Relaxed structures: B4P3N

In B4P3N, one P atom in 12 was replaced by O or Se. All runs used one cell of 32 atoms, in which the atoms and the lattice relaxed.

O substituting for P in B4P3N (P-43m), 1 in 12, spin-polarized, relaxed in PBE (VASP):
32
Lattice="-4.2709 -4.2637 -4.3141 4.3454 4.2202 -4.3454 4.3141 -4.2637 4.2709" pbc="T T T"
B -0.042 -2.253 -6.403
N 3.255 -3.242 -5.409
P 1.134 -1.088 -5.425
B 2.279 -2.26 -4.433
B -1.984 -2.211 -4.434
B 2.248 1.847 -4.402
O 1.397 0.915 -3.551
P 1.102 -3.214 -3.255
P 3.271 -1.088 -3.288
P 3.225 3.13 -3.26
B 2.209 0.16 -2.247
B -2.021 -4.178 -2.087
B 2.299 -4.213 -2.11
B 4.249 -2.253 -2.112
B -0.085 -2.245 -2.068
B 6.605 0.052 -2.097
B -0.211 -6.476 -1.943
P 1.068 -1.008 -1.157
N 3.213 1.066 -1.158
P 1.11 -5.375 -1.128
N -1.054 -3.223 -1.1
N 3.318 -3.198 -1.096
P 5.421 -1.134 -1.108
B 2.28 -2.211 -0.169
B 8.529 0.052 -0.174
B -0.067 -4.178 -0.133
B 4.407 -4.104 -0.092
B 4.227 0.051 -0.138
P 1.114 -7.442 1.033
P 3.317 -5.271 1.049
P 1.085 -3.178 1.047
P 3.245 -1.112 1.05

Se substituting for P in B4P3N (P-43m), 1 in 12, relaxed in PBE (VASP):
{"group": "I-42m", "cell": {"a": 8.73, "c": 8.702}, "sites": [["B", "8i", 0.1341, 0.1341, 0.3845], ["B", "8i", 0.1454, 0.1454, 0.8815], ["B", "16j", 0.1353, 0.3644, 0.1133], ["N", "8i", 0.2492, 0.2492, 0.4989], ["P", "2b", 0, 0, 0.5], ["P", "4c", 0, 0.5, 0], ["P", "16j", 0.0004, 0.2516, 0.7496], ["Se", "2a", 0, 0, 0]]}
